Relaxed structures: TiGaSi

A uniaxial stress strained TiGaSi along [010]. Positive strain is tensile. Indices refer to the conventional cell of the ordered crystal (Cmcm). The atoms and the rest of the lattice relaxed, so that the only stress is the imposed one.

TiGaSi (Cmcm), -0.8% uniaxial strain along [010], relaxed in r2SCAN:
{"group": "Cmcm", "cell": {"a": 3.655, "b": 13.481, "c": 3.621}, "sites": [["Ga", "4c", 0, 0.2473, 0.25], ["Si", "4c", 0, 0.4378, 0.75], ["Ti", "4c", 0, 0.0913, 0.75]]}

TiGaSi (Cmcm), -0.8% uniaxial strain along [010], relaxed in PBEsol:
{"group": "Cmcm", "cell": {"a": 3.638, "b": 13.36, "c": 3.607}, "sites": [["Ga", "4c", 0, 0.2476, 0.25], ["Si", "4c", 0, 0.4364, 0.75], ["Ti", "4c", 0, 0.0911, 0.75]]}

TiGaSi (Cmcm), -0.8% uniaxial strain along [010], relaxed in r2SCAN+SOC:
{"group": "Cmcm", "cell": {"a": 3.654, "b": 13.49, "c": 3.62}, "sites": [["Ga", "4c", 0, 0.2473, 0.25], ["Si", "4c", 0, 0.4378, 0.75], ["Ti", "4c", 0, 0.0914, 0.75]]}

TiGaSi (Cmcm), -0.8% uniaxial strain along [010], relaxed in HSE06:
{"group": "Cmcm", "cell": {"a": 3.677, "b": 13.344, "c": 3.613}, "sites": [["Ga", "4c", 0, 0.2471, 0.25], ["Si", "4c", 0, 0.436, 0.75], ["Ti", "4c", 0, 0.0895, 0.75]]}

TiGaSi (Cmcm), +0.8% uniaxial strain along [010], relaxed in r2SCAN:
{"group": "Cmcm", "cell": {"a": 3.637, "b": 13.699, "c": 3.616}, "sites": [["Ga", "4c", 0, 0.2469, 0.25], ["Si", "4c", 0, 0.4388, 0.75], ["Ti", "4c", 0, 0.0921, 0.75]]}

TiGaSi (Cmcm), +0.8% uniaxial strain along [010], relaxed in PBEsol:
{"group": "Cmcm", "cell": {"a": 3.62, "b": 13.576, "c": 3.602}, "sites": [["Ga", "4c", 0, 0.2471, 0.25], ["Si", "4c", 0, 0.4374, 0.75], ["Ti", "4c", 0, 0.0919, 0.75]]}

TiGaSi (Cmcm), +0.8% uniaxial strain along [010], relaxed in r2SCAN+SOC:
{"group": "Cmcm", "cell": {"a": 3.638, "b": 13.707, "c": 3.614}, "sites": [["Ga", "4c", 0, 0.2469, 0.25], ["Si", "4c", 0, 0.4388, 0.75], ["Ti", "4c", 0, 0.0921, 0.75]]}

TiGaSi (Cmcm), +0.8% uniaxial strain along [010], relaxed in HSE06:
{"group": "Cmcm", "cell": {"a": 3.656, "b": 13.559, "c": 3.613}, "sites": [["Ga", "4c", 0, 0.2462, 0.25], ["Si", "4c", 0, 0.4371, 0.75], ["Ti", "4c", 0, 0.09, 0.75]]}

TiGaSi (Cmcm), +1.6% uniaxial strain along [010], relaxed in r2SCAN:
{"group": "Cmcm", "cell": {"a": 3.63, "b": 13.807, "c": 3.613}, "sites": [["Ga", "4c", 0, 0.2467, 0.25], ["Si", "4c", 0, 0.4393, 0.75], ["Ti", "4c", 0, 0.0925, 0.75]]}

TiGaSi (Cmcm), +1.6% uniaxial strain along [010], relaxed in PBEsol:
{"group": "Cmcm", "cell": {"a": 3.612, "b": 13.683, "c": 3.599}, "sites": [["Ga", "4c", 0, 0.2469, 0.25], ["Si", "4c", 0, 0.4378, 0.75], ["Ti", "4c", 0, 0.0923, 0.75]]}

TiGaSi (Cmcm), +1.6% uniaxial strain along [010], relaxed in r2SCAN+SOC:
{"group": "Cmcm", "cell": {"a": 3.631, "b": 13.816, "c": 3.611}, "sites": [["Ga", "4c", 0, 0.2467, 0.25], ["Si", "4c", 0, 0.4393, 0.75], ["Ti", "4c", 0, 0.0925, 0.75]]}

TiGaSi (Cmcm), +1.6% uniaxial strain along [010], relaxed in HSE06:
{"group": "Cmcm", "cell": {"a": 3.645, "b": 13.667, "c": 3.612}, "sites": [["Ga", "4c", 0, 0.2456, 0.25], ["Si", "4c", 0, 0.4375, 0.75], ["Ti", "4c", 0, 0.0903, 0.75]]}

TiGaSi (Cmcm), +1.6% uniaxial strain along [010], other dimensions held, relaxed in r2SCAN:
{"group": "Cmcm", "cell": {"a": 3.646, "b": 13.807, "c": 3.619}, "sites": [["Ga", "4c", 0, 0.2468, 0.25], ["Si", "4c", 0, 0.4393, 0.75], ["Ti", "4c", 0, 0.0924, 0.75]]}

TiGaSi (Cmcm), +1.6% uniaxial strain along [010], other dimensions held, relaxed in PBEsol:
{"group": "Cmcm", "cell": {"a": 3.629, "b": 13.683, "c": 3.604}, "sites": [["Ga", "4c", 0, 0.247, 0.25], ["Si", "4c", 0, 0.4378, 0.75], ["Ti", "4c", 0, 0.0921, 0.75]]}

TiGaSi (Cmcm), +1.6% uniaxial strain along [010], other dimensions held, relaxed in r2SCAN+SOC:
{"group": "Cmcm", "cell": {"a": 3.646, "b": 13.816, "c": 3.617}, "sites": [["Ga", "4c", 0, 0.2468, 0.25], ["Si", "4c", 0, 0.4393, 0.75], ["Ti", "4c", 0, 0.0923, 0.75]]}

TiGaSi (Cmcm), +1.6% uniaxial strain along [010], other dimensions held, relaxed in HSE06:
{"group": "Cmcm", "cell": {"a": 3.667, "b": 13.667, "c": 3.613}, "sites": [["Ga", "4c", 0, 0.2459, 0.25], ["Si", "4c", 0, 0.4375, 0.75], ["Ti", "4c", 0, 0.0901, 0.75]]}
